Relaxed structures: Sr2RuSnO6

A uniaxial stress strained Sr2RuSnO6 along [001]. Positive strain is tensile. Indices refer to the conventional cell of the ordered crystal (C2/m). The atoms and the rest of the lattice relaxed, so that the only stress is the imposed one.

Sr2RuSnO6 (C2/m), +1% uniaxial strain along [001], spin-polarized, relaxed in PBE (VASP):
{"group": "C2/m", "cell": {"a": 9.861, "b": 5.662, "c": 5.829, "beta": 125.57}, "sites": [["O", "4i", 0.2464, 0, 0.8251], ["O", "8j", 0.0432, 0.2465, 0.2991], ["Ru", "2c", 0, 0, 0.5], ["Sn", "2b", 0, 0.5, 0], ["Sr", "4i", 0.2475, 0.5, 0.7408]]}

Sr2RuSnO6 (C2/m), +2% uniaxial strain along [001], spin-polarized, relaxed in PBE (VASP):
{"group": "C2/m", "cell": {"a": 9.872, "b": 5.642, "c": 5.887, "beta": 125.87}, "sites": [["O", "4i", 0.2463, 0, 0.8261], ["O", "8j", 0.0433, 0.2466, 0.2995], ["Ru", "2c", 0, 0, 0.5], ["Sn", "2b", 0, 0.5, 0], ["Sr", "4i", 0.2467, 0.5, 0.741]]}

Sr2RuSnO6 (C2/m), +3% uniaxial strain along [001], spin-polarized, relaxed in PBE (VASP):
{"group": "C2/m", "cell": {"a": 9.883, "b": 5.624, "c": 5.944, "beta": 126.18}, "sites": [["O", "4i", 0.246, 0, 0.8266], ["O", "8j", 0.0435, 0.2467, 0.2998], ["Ru", "2c", 0, 0, 0.5], ["Sn", "2b", 0, 0.5, 0], ["Sr", "4i", 0.246, 0.5, 0.741]]}

Sr2RuSnO6 (C2/m), +3% uniaxial strain along [001], other dimensions held, spin-polarized, relaxed in PBE (VASP):
{"group": "C2/m", "cell": {"a": 9.951, "b": 5.684, "c": 5.944, "beta": 126.07}, "sites": [["O", "4i", 0.2463, 0, 0.8262], ["O", "8j", 0.0434, 0.2463, 0.3003], ["Ru", "2c", 0, 0, 0.5], ["Sn", "2b", 0, 0.5, 0], ["Sr", "4i", 0.2466, 0.5, 0.7408]]}
